Relaxed structures: La3Co3Sb

In La3Co3Sb, one Sb atom in 4 was replaced by Ge, Pb or Bi. All runs used one cell of 28 atoms, in which the atoms and the lattice relaxed.

La3Co3Sb (P63/m), spin-polarized, relaxed in r2SCAN (doubtful: the cells may differ in a second way, such as a distortion that only some of them made, so their differences needn't come from the stated change):
{"group": "P6_3/m", "cell": {"a": 9.573, "c": 4.37}, "sites": [["Co", "6h", 0.0069, 0.1411, 0.75], ["La", "6h", 0.0704, 0.3865, 0.25], ["Sb", "2d", "1/3", "2/3", 0.75]]}

La3Co3Sb (P63/m), spin-polarized, relaxed in r2SCAN+rVV10 (doubtful: the cells may differ in a second way, such as a distortion that only some of them made, so their differences needn't come from the stated change):
{"group": "P6_3/m", "cell": {"a": 9.509, "c": 4.341}, "sites": [["Co", "6h", 0.0068, 0.142, 0.75], ["La", "6h", 0.0685, 0.3872, 0.25], ["Sb", "2d", "1/3", "2/3", 0.75]]}

La3Co3Sb (P63/m), spin-polarized, relaxed in HSE12s (doubtful):
{"group": "P6_3/m", "cell": {"a": 9.734, "c": 4.55}, "sites": [["Co", "6h", 0.008, 0.8568, 0.25], ["La", "6h", 0.0805, 0.6702, 0.75], ["Sb", "2c", "1/3", "2/3", 0.25]]}

La3Co3Sb (P63/m), spin-polarized, relaxed in HSE06 (doubtful: the cells may be in different spin or electronic states, so their differences needn't come from the stated change):
{"group": "P6_3/m", "cell": {"a": 9.57, "c": 4.517}, "sites": [["Co", "6h", 0.0211, 0.1542, 0.75], ["La", "6h", 0.077, 0.3913, 0.25], ["Sb", "2d", "1/3", "2/3", 0.75]]}

Ge substituting for Sb in La3Co3Sb (P63/m), 1 in 4, spin-polarized, relaxed in r2SCAN (doubtful: the cells may differ in a second way, such as a distortion that only some of them made, so their differences needn't come from the stated change):
{"group": "P-6", "cell": {"a": 9.589, "c": 8.641}, "sites": [["Co", "3j", 0.5146, 0.2033, 0], ["Co", "3k", 0.5142, 0.2034, 0.5], ["Co", "6l", 0.5236, 0.3227, 0.2503], ["Ge", "1a", 0, 0, 0], ["La", "3j", 0.0458, 0.6391, 0], ["La", "3k", 0.0475, 0.6373, 0.5], ["La", "6l", 0.2606, 0.0054, 0.2426], ["Sb", "1b", 0, 0, 0.5], ["Sb", "2h", "1/3", "2/3", 0.2491]]}

Ge substituting for Sb in La3Co3Sb (P63/m), 1 in 4, spin-polarized, relaxed in PBEsol:
{"group": "P-6", "cell": {"a": 9.26, "c": 8.513}, "sites": [["Co", "3j", 0.5222, 0.1894, 0], ["Co", "3k", 0.5172, 0.1968, 0.5], ["Co", "6l", 0.5252, 0.3373, 0.2507], ["Ge", "1a", 0, 0, 0], ["La", "3j", 0.0484, 0.6564, 0], ["La", "3k", 0.0507, 0.6519, 0.5], ["La", "6l", 0.2776, 0.0131, 0.2429], ["Sb", "1b", 0, 0, 0.5], ["Sb", "2h", "1/3", "2/3", 0.2487]]}

Ge substituting for Sb in La3Co3Sb (P63/m), 1 in 4, spin-polarized, relaxed in r2SCAN+rVV10 (doubtful: the cells may differ in a second way, such as a distortion that only some of them made, so their differences needn't come from the stated change):
{"group": "P-6", "cell": {"a": 9.505, "c": 8.604}, "sites": [["Co", "3j", 0.5134, 0.3111, 0], ["Co", "3k", 0.5142, 0.3121, 0.5], ["Co", "6l", 0.5228, 0.1999, 0.2498], ["Ge", "1b", 0, 0, 0.5], ["La", "3j", 0.0486, 0.4074, 0], ["La", "3k", 0.0467, 0.4029, 0.5], ["La", "6l", 0.2607, 0.2584, 0.2571], ["Sb", "1a", 0, 0, 0], ["Sb", "2h", "1/3", "2/3", 0.2511]]}

Ge substituting for Sb in La3Co3Sb (P63/m), 1 in 4, spin-polarized, relaxed in HSE06 (doubtful):
{"group": "P-6", "cell": {"a": 9.751, "c": 8.788}, "sites": [["Co", "3j", 0.5104, 0.2095, 0], ["Co", "3k", 0.5201, 0.1935, 0.5], ["Co", "6l", 0.5241, 0.3333, 0.258], ["Ge", "1a", 0, 0, 0], ["La", "3j", 0.0542, 0.6311, 0], ["La", "3k", 0.0726, 0.6546, 0.5], ["La", "6l", 0.2515, 0.0074, 0.2397], ["Sb", "1b", 0, 0, 0.5], ["Sb", "2h", "1/3", "2/3", 0.2475]]}

Pb substituting for Sb in La3Co3Sb (P63/m), 1 in 4, spin-polarized, relaxed in r2SCAN (doubtful: the cells may differ in a second way, such as a distortion that only some of them made, so their differences needn't come from the stated change):
{"group": "P-6", "cell": {"a": 9.679, "c": 8.635}, "sites": [["Co", "3j", 0.5152, 0.2067, 0], ["Co", "3k", 0.5156, 0.2052, 0.5], ["Co", "6l", 0.5258, 0.3251, 0.2498], ["La", "3j", 0.0458, 0.6381, 0], ["La", "3k", 0.0459, 0.6379, 0.5], ["La", "6l", 0.2708, 0.0071, 0.2511], ["Pb", "1a", 0, 0, 0], ["Sb", "1b", 0, 0, 0.5], ["Sb", "2h", "1/3", "2/3", 0.2503]]}

Pb substituting for Sb in La3Co3Sb (P63/m), 1 in 4, spin-polarized, relaxed in PBEsol:
{"group": "P-6", "cell": {"a": 9.418, "c": 8.442}, "sites": [["Co", "3j", 0.514, 0.3107, 0], ["Co", "3k", 0.5148, 0.3096, 0.5], ["Co", "6l", 0.5231, 0.1932, 0.2503], ["La", "3j", 0.0449, 0.3962, 0], ["La", "3k", 0.0454, 0.3988, 0.5], ["La", "6l", 0.2855, 0.2743, 0.2464], ["Pb", "1b", 0, 0, 0.5], ["Sb", "1a", 0, 0, 0], ["Sb", "2h", "1/3", "2/3", 0.2486]]}

Pb substituting for Sb in La3Co3Sb (P63/m), 1 in 4, spin-polarized, relaxed in r2SCAN+rVV10 (doubtful: the cells may differ in a second way, such as a distortion that only some of them made, so their differences needn't come from the stated change):
{"group": "P-6", "cell": {"a": 9.598, "c": 8.597}, "sites": [["Co", "3j", 0.5149, 0.2054, 0], ["Co", "3k", 0.5146, 0.2044, 0.5], ["Co", "6l", 0.5249, 0.3246, 0.2499], ["La", "3j", 0.0472, 0.6419, 0], ["La", "3k", 0.0467, 0.6416, 0.5], ["La", "6l", 0.2709, 0.0044, 0.2514], ["Pb", "1a", 0, 0, 0], ["Sb", "1b", 0, 0, 0.5], ["Sb", "2h", "1/3", "2/3", 0.2505]]}

Pb substituting for Sb in La3Co3Sb (P63/m), 1 in 4, spin-polarized, relaxed in HSE06 (doubtful):
{"group": "P-6", "cell": {"a": 9.774, "c": 8.828}, "sites": [["Co", "3j", 0.5236, 0.3332, 0], ["Co", "3k", 0.5108, 0.3014, 0.5], ["Co", "6l", 0.5238, 0.1925, 0.2414], ["La", "3j", 0.0729, 0.416, 0], ["La", "3k", 0.0523, 0.4201, 0.5], ["La", "6l", 0.259, 0.2545, 0.25], ["Pb", "1b", 0, 0, 0.5], ["Sb", "1a", 0, 0, 0], ["Sb", "2h", "1/3", "2/3", 0.2523]]}

Bi substituting for Sb in La3Co3Sb (P63/m), 1 in 4, spin-polarized, relaxed in r2SCAN (doubtful: the cells may differ in a second way, such as a distortion that only some of them made, so their differences needn't come from the stated change):
{"group": "P-6", "cell": {"a": 9.67, "c": 8.654}, "sites": [["Bi", "1b", 0, 0, 0.5], ["Co", "3j", 0.5155, 0.3109, 0], ["Co", "3k", 0.5153, 0.3103, 0.5], ["Co", "6l", 0.5253, 0.2014, 0.25], ["La", "3j", 0.0454, 0.4071, 0], ["La", "3k", 0.0461, 0.4093, 0.5], ["La", "6l", 0.2722, 0.2655, 0.2478], ["Sb", "1a", 0, 0, 0], ["Sb", "2h", "1/3", "2/3", 0.2495]]}

Bi substituting for Sb in La3Co3Sb (P63/m), 1 in 4, spin-polarized, relaxed in PBEsol:
{"group": "P-6", "cell": {"a": 9.431, "c": 8.433}, "sites": [["Bi", "1a", 0, 0, 0], ["Co", "3j", 0.5143, 0.2054, 0], ["Co", "3k", 0.5143, 0.2043, 0.5], ["Co", "6l", 0.5228, 0.3295, 0.2497], ["La", "3j", 0.0456, 0.6455, 0], ["La", "3k", 0.0446, 0.6478, 0.5], ["La", "6l", 0.2849, 0.0109, 0.2531], ["Sb", "1b", 0, 0, 0.5], ["Sb", "2h", "1/3", "2/3", 0.251]]}

Bi substituting for Sb in La3Co3Sb (P63/m), 1 in 4, spin-polarized, relaxed in r2SCAN+rVV10 (doubtful: the cells may differ in a second way, such as a distortion that only some of them made, so their differences needn't come from the stated change):
{"group": "P-6", "cell": {"a": 9.595, "c": 8.606}, "sites": [["Bi", "1b", 0, 0, 0.5], ["Co", "3j", 0.5149, 0.3108, 0], ["Co", "3k", 0.5147, 0.3101, 0.5], ["Co", "6l", 0.5246, 0.2004, 0.2499], ["La", "3j", 0.0466, 0.4044, 0], ["La", "3k", 0.0473, 0.4068, 0.5], ["La", "6l", 0.2723, 0.268, 0.2478], ["Sb", "1a", 0, 0, 0], ["Sb", "2h", "1/3", "2/3", 0.2494]]}

Bi substituting for Sb in La3Co3Sb (P63/m), 1 in 4, spin-polarized, relaxed in HSE06 (doubtful):
{"group": "P-6", "cell": {"a": 9.802, "c": 8.841}, "sites": [["Bi", "1a", 0, 0, 0], ["Co", "3j", 0.525, 0.196, 0], ["Co", "3k", 0.5261, 0.195, 0.5], ["Co", "6l", 0.5244, 0.3321, 0.2504], ["La", "3j", 0.0685, 0.6475, 0], ["La", "3k", 0.0684, 0.6494, 0.5], ["La", "6l", 0.2583, 0.0056, 0.2522], ["Sb", "1b", 0, 0, 0.5], ["Sb", "2h", "1/3", "2/3", 0.2504]]}
